Computed properties of SrAu2Ga (R-3m)

SrAu2Ga was built from SrAu2In (R-3m) by replacing In by Ga.

We optimised the atoms and lattice with plane-wave r2SCAN in our DFT code, keeping the symmetry. For comparison we relaxed it with the hybrid HSE06 (our DFT code).

Computing times, on virtual CPUs of a shared AMD EPYC server
Method | k-points | One run
r2SCAN (our DFT code) | 9×9×9 | 46 s on 1 CPU
SCAN (VASP) | 9×9×9 | not given
HSE06 (our DFT code) | 7×7×7 | 34 s on 4 CPUs
One run is the wall time to compute the 4-atom cell from scratch, at fixed geometry with those k-points, plus any analysis of its bands, orbitals and charges, which differs between methods.

The plasma energy is the unscreened one, from the bands' slopes on the Fermi surface, which was sampled on a fine grid of its own, and not on the k-mesh. It is not the plasmon's energy, which is shifted by transitions between bands. Among metals that have been measured, Drude fits to optical data mostly come within 10% of such values for simple and noble metals. They are up to about 40% lower for transition metals and their compounds, and lower still for strongly correlated ones. The mean over directions is a root mean square, and can be far from the value in any one direction: here the values in the basal plane and along c differ by a factor of up to 2.8. Spin-orbit coupling can matter with Au: in tests on metals with 5d elements, it lowered the plasma energy by 5% typically and 17% at most. The resistivity is only the part that phonons cause in a perfect, ordered crystal, by the Boltzmann equation with harmonic phonons and no thermal expansion. In tests, half of 74 compounds measured 1.1 to 2 times r2SCAN's value, or 1.2 to 2.1 times PBEsol's, in part from their defects. A quarter measured more, carbides often several times as much, and a few about a third less than was computed. Spin-orbit coupling is left out, and can matter with Au: in tests with Ta, W, Re, Ir and Pt, leaving it out put the resistivity 4 to 36% low. The mean over directions is the inverse of the mean conductivity, and is near a polycrystal's value. HSE06 tends to make a metal's bands too wide and its moments too large, so a GGA is often nearer to measurement.

The crystal is trigonal (R-3m). Its primitive cell in JSON:
{"lattice_angstrom": [[2.2551, 1.302, 5.3835], [-2.2551, 1.302, 5.3835], [0.0, -2.6039, 5.3835]], "species": ["Sr", "Ga", "Au", "Au"], "fractional": [[0.0, 0.0, 0.0], [0.5, 0.5, 0.5], [0.2054, 0.2054, 0.2054], [0.7946, 0.7946, 0.7946]]}

At 0 K, r2SCAN finds no imaginary vibration in a supercell of 108 atoms.

Method | Formation energy (eV/atom) | Volume per atom (Å³) | Resistivity from phonons at 300 K (mean over directions), in μΩ cm | Drude plasma energy (mean over directions), in eV
r2SCAN | −0.615 | 23.71 | 18.3 | 6.45
HSE06 | −0.566 | 24.15 | n/a | n/a

It has no band gap in r2SCAN. It has none in HSE06 either. GAM in the program VASP has no result, as it relaxes the parent to another structure.